Relaxed structures: Al2B3N5

Biaxial strain was applied to Al2B3N5 in the (0001) plane. Positive strain is tensile. Indices refer to the conventional cell of the ordered crystal (R3m). On the cubic axes of the simpler crystal in which B and Al aren't told apart, (0001) is of the type {111}. The atoms and the rest of the lattice relaxed, so that the only stress is the imposed one.

Al2B3N5 (R3m), relaxed in r2SCAN (our DFT code):
{"group": "R3m", "cell": {"a": 2.788, "c": 34.219}, "sites": [["Al", "3a", 0, 0, 0.0045], ["Al", "3a", 0, 0, 0.5949], ["B", "3a", 0, 0, 0.1951], ["B", "3a", 0, 0, 0.4079], ["B", "3a", 0, 0, 0.8014], ["N", "3a", 0, 0, 0.0593], ["N", "3a", 0, 0, 0.2395], ["N", "3a", 0, 0, 0.4527], ["N", "3a", 0, 0, 0.6487], ["N", "3a", 0, 0, 0.8461]]}

Al2B3N5 (R3m), relaxed in LDA (VASP):
{"group": "R3m", "cell": {"a": 2.766, "c": 34.102}, "sites": [["Al", "3a", 0, 0, 0.0048], ["Al", "3a", 0, 0, 0.5949], ["B", "3a", 0, 0, 0.1947], ["B", "3a", 0, 0, 0.408], ["B", "3a", 0, 0, 0.8013], ["N", "3a", 0, 0, 0.0597], ["N", "3a", 0, 0, 0.239], ["N", "3a", 0, 0, 0.4528], ["N", "3a", 0, 0, 0.6487], ["N", "3a", 0, 0, 0.846]]}

Al2B3N5 (R3m), relaxed in r2SCAN+D3(BJ) (our DFT code):
{"group": "R3m", "cell": {"a": 2.78, "c": 34.142}, "sites": [["Al", "3a", 0, 0, 0.0045], ["Al", "3a", 0, 0, 0.5949], ["B", "3a", 0, 0, 0.195], ["B", "3a", 0, 0, 0.4079], ["B", "3a", 0, 0, 0.8014], ["N", "3a", 0, 0, 0.0593], ["N", "3a", 0, 0, 0.2394], ["N", "3a", 0, 0, 0.4527], ["N", "3a", 0, 0, 0.6487], ["N", "3a", 0, 0, 0.8461]]}

Al2B3N5 (R3m), -0.75% biaxial strain in the (0001) plane, relaxed in r2SCAN (our DFT code):
{"group": "R3m", "cell": {"a": 2.767, "c": 34.279}, "sites": [["Al", "3a", 0, 0, 0.0046], ["Al", "3a", 0, 0, 0.5949], ["B", "3a", 0, 0, 0.195], ["B", "3a", 0, 0, 0.408], ["B", "3a", 0, 0, 0.8014], ["N", "3a", 0, 0, 0.0594], ["N", "3a", 0, 0, 0.2393], ["N", "3a", 0, 0, 0.4527], ["N", "3a", 0, 0, 0.6487], ["N", "3a", 0, 0, 0.8461]]}

Al2B3N5 (R3m), -0.75% biaxial strain in the (0001) plane, relaxed in PBEsol (our DFT code):
{"group": "R3m", "cell": {"a": 2.761, "c": 34.361}, "sites": [["Al", "3a", 0, 0, 0.0049], ["Al", "3a", 0, 0, 0.5949], ["B", "3a", 0, 0, 0.1947], ["B", "3a", 0, 0, 0.4081], ["B", "3a", 0, 0, 0.8013], ["N", "3a", 0, 0, 0.0598], ["N", "3a", 0, 0, 0.2389], ["N", "3a", 0, 0, 0.4528], ["N", "3a", 0, 0, 0.6486], ["N", "3a", 0, 0, 0.8459]]}

Al2B3N5 (R3m), -0.75% biaxial strain in the (0001) plane, relaxed in LDA (VASP):
{"group": "R3m", "cell": {"a": 2.745, "c": 34.169}, "sites": [["Al", "3a", 0, 0, 0.0049], ["Al", "3a", 0, 0, 0.595], ["B", "3a", 0, 0, 0.1947], ["B", "3a", 0, 0, 0.4081], ["B", "3a", 0, 0, 0.8013], ["N", "3a", 0, 0, 0.0598], ["N", "3a", 0, 0, 0.2389], ["N", "3a", 0, 0, 0.4528], ["N", "3a", 0, 0, 0.6486], ["N", "3a", 0, 0, 0.8459]]}

Al2B3N5 (R3m), -0.75% biaxial strain in the (0001) plane, relaxed in r2SCAN+D3(BJ) (our DFT code):
{"group": "R3m", "cell": {"a": 2.759, "c": 34.202}, "sites": [["Al", "3a", 0, 0, 0.0046], ["Al", "3a", 0, 0, 0.595], ["B", "3a", 0, 0, 0.195], ["B", "3a", 0, 0, 0.4079], ["B", "3a", 0, 0, 0.8014], ["N", "3a", 0, 0, 0.0594], ["N", "3a", 0, 0, 0.2393], ["N", "3a", 0, 0, 0.4527], ["N", "3a", 0, 0, 0.6487], ["N", "3a", 0, 0, 0.8461]]}

Al2B3N5 (R3m), -1.5% biaxial strain in the (0001) plane, relaxed in r2SCAN (our DFT code):
{"group": "R3m", "cell": {"a": 2.746, "c": 34.34}, "sites": [["Al", "3a", 0, 0, 0.0047], ["Al", "3a", 0, 0, 0.595], ["B", "3a", 0, 0, 0.1949], ["B", "3a", 0, 0, 0.408], ["B", "3a", 0, 0, 0.8014], ["N", "3a", 0, 0, 0.0594], ["N", "3a", 0, 0, 0.2392], ["N", "3a", 0, 0, 0.4527], ["N", "3a", 0, 0, 0.6486], ["N", "3a", 0, 0, 0.846]]}

Al2B3N5 (R3m), -1.5% biaxial strain in the (0001) plane, relaxed in PBEsol (our DFT code):
{"group": "R3m", "cell": {"a": 2.74, "c": 34.427}, "sites": [["Al", "3a", 0, 0, 0.005], ["Al", "3a", 0, 0, 0.595], ["B", "3a", 0, 0, 0.1946], ["B", "3a", 0, 0, 0.4082], ["B", "3a", 0, 0, 0.8013], ["N", "3a", 0, 0, 0.0598], ["N", "3a", 0, 0, 0.2387], ["N", "3a", 0, 0, 0.4528], ["N", "3a", 0, 0, 0.6485], ["N", "3a", 0, 0, 0.8459]]}

Al2B3N5 (R3m), -1.5% biaxial strain in the (0001) plane, relaxed in LDA (VASP):
{"group": "R3m", "cell": {"a": 2.724, "c": 34.235}, "sites": [["Al", "3a", 0, 0, 0.0051], ["Al", "3a", 0, 0, 0.595], ["B", "3a", 0, 0, 0.1946], ["B", "3a", 0, 0, 0.4082], ["B", "3a", 0, 0, 0.8013], ["N", "3a", 0, 0, 0.0598], ["N", "3a", 0, 0, 0.2387], ["N", "3a", 0, 0, 0.4528], ["N", "3a", 0, 0, 0.6485], ["N", "3a", 0, 0, 0.8459]]}

Al2B3N5 (R3m), -1.5% biaxial strain in the (0001) plane, relaxed in r2SCAN+D3(BJ) (our DFT code):
{"group": "R3m", "cell": {"a": 2.738, "c": 34.262}, "sites": [["Al", "3a", 0, 0, 0.405], ["Al", "3a", 0, 0, 0.9952], ["B", "3a", 0, 0, 0.1986], ["B", "3a", 0, 0, 0.592], ["B", "3a", 0, 0, 0.8051], ["N", "3a", 0, 0, 0.154], ["N", "3a", 0, 0, 0.3514], ["N", "3a", 0, 0, 0.5473], ["N", "3a", 0, 0, 0.7608], ["N", "3a", 0, 0, 0.9406]]}

Al2B3N5 (R3m), -2.25% biaxial strain in the (0001) plane, relaxed in r2SCAN (our DFT code):
{"group": "R3m", "cell": {"a": 2.725, "c": 34.401}, "sites": [["Al", "3a", 0, 0, 0.4049], ["Al", "3a", 0, 0, 0.9951], ["B", "3a", 0, 0, 0.1986], ["B", "3a", 0, 0, 0.5919], ["B", "3a", 0, 0, 0.8051], ["N", "3a", 0, 0, 0.154], ["N", "3a", 0, 0, 0.3515], ["N", "3a", 0, 0, 0.5473], ["N", "3a", 0, 0, 0.7609], ["N", "3a", 0, 0, 0.9405]]}

Al2B3N5 (R3m), -2.25% biaxial strain in the (0001) plane, relaxed in PBEsol (our DFT code):
{"group": "R3m", "cell": {"a": 2.72, "c": 34.493}, "sites": [["Al", "3a", 0, 0, 0.0052], ["Al", "3a", 0, 0, 0.5951], ["B", "3a", 0, 0, 0.1946], ["B", "3a", 0, 0, 0.4082], ["B", "3a", 0, 0, 0.8013], ["N", "3a", 0, 0, 0.0599], ["N", "3a", 0, 0, 0.2386], ["N", "3a", 0, 0, 0.4528], ["N", "3a", 0, 0, 0.6484], ["N", "3a", 0, 0, 0.8458]]}

Al2B3N5 (R3m), -2.25% biaxial strain in the (0001) plane, relaxed in LDA (VASP):
{"group": "R3m", "cell": {"a": 2.704, "c": 34.303}, "sites": [["Al", "3a", 0, 0, 0.4049], ["Al", "3a", 0, 0, 0.9948], ["B", "3a", 0, 0, 0.1987], ["B", "3a", 0, 0, 0.5918], ["B", "3a", 0, 0, 0.8055], ["N", "3a", 0, 0, 0.1542], ["N", "3a", 0, 0, 0.3516], ["N", "3a", 0, 0, 0.5472], ["N", "3a", 0, 0, 0.7614], ["N", "3a", 0, 0, 0.9401]]}

Al2B3N5 (R3m), -2.25% biaxial strain in the (0001) plane, relaxed in r2SCAN+D3(BJ) (our DFT code):
{"group": "R3m", "cell": {"a": 2.717, "c": 34.323}, "sites": [["Al", "3a", 0, 0, 0.4049], ["Al", "3a", 0, 0, 0.9951], ["B", "3a", 0, 0, 0.1986], ["B", "3a", 0, 0, 0.592], ["B", "3a", 0, 0, 0.8052], ["N", "3a", 0, 0, 0.154], ["N", "3a", 0, 0, 0.3515], ["N", "3a", 0, 0, 0.5473], ["N", "3a", 0, 0, 0.761], ["N", "3a", 0, 0, 0.9405]]}

Al2B3N5 (R3m), -2.25% biaxial strain in the (0001) plane, other dimensions held, relaxed in r2SCAN (our DFT code):
{"group": "R3m", "cell": {"a": 2.725, "c": 34.219}, "sites": [["Al", "3a", 0, 0, 0.4049], ["Al", "3a", 0, 0, 0.9951], ["B", "3a", 0, 0, 0.1987], ["B", "3a", 0, 0, 0.592], ["B", "3a", 0, 0, 0.8051], ["N", "3a", 0, 0, 0.154], ["N", "3a", 0, 0, 0.3514], ["N", "3a", 0, 0, 0.5473], ["N", "3a", 0, 0, 0.7609], ["N", "3a", 0, 0, 0.9406]]}

Al2B3N5 (R3m), -2.25% biaxial strain in the (0001) plane, other dimensions held, relaxed in PBEsol (our DFT code):
{"group": "R3m", "cell": {"a": 2.72, "c": 34.296}, "sites": [["Al", "3a", 0, 0, 0.0052], ["Al", "3a", 0, 0, 0.5951], ["B", "3a", 0, 0, 0.1946], ["B", "3a", 0, 0, 0.4081], ["B", "3a", 0, 0, 0.8013], ["N", "3a", 0, 0, 0.0599], ["N", "3a", 0, 0, 0.2387], ["N", "3a", 0, 0, 0.4528], ["N", "3a", 0, 0, 0.6485], ["N", "3a", 0, 0, 0.8459]]}

Al2B3N5 (R3m), -2.25% biaxial strain in the (0001) plane, other dimensions held, relaxed in LDA (VASP):
{"group": "R3m", "cell": {"a": 2.704, "c": 34.102}, "sites": [["Al", "3a", 0, 0, 0.4049], ["Al", "3a", 0, 0, 0.9948], ["B", "3a", 0, 0, 0.1987], ["B", "3a", 0, 0, 0.5919], ["B", "3a", 0, 0, 0.8055], ["N", "3a", 0, 0, 0.1542], ["N", "3a", 0, 0, 0.3515], ["N", "3a", 0, 0, 0.5472], ["N", "3a", 0, 0, 0.7614], ["N", "3a", 0, 0, 0.9401]]}

Al2B3N5 (R3m), -2.25% biaxial strain in the (0001) plane, other dimensions held, relaxed in r2SCAN+D3(BJ) (our DFT code):
{"group": "R3m", "cell": {"a": 2.717, "c": 34.142}, "sites": [["Al", "3a", 0, 0, 0.4049], ["Al", "3a", 0, 0, 0.9951], ["B", "3a", 0, 0, 0.1987], ["B", "3a", 0, 0, 0.592], ["B", "3a", 0, 0, 0.8052], ["N", "3a", 0, 0, 0.154], ["N", "3a", 0, 0, 0.3514], ["N", "3a", 0, 0, 0.5473], ["N", "3a", 0, 0, 0.7609], ["N", "3a", 0, 0, 0.9405]]}
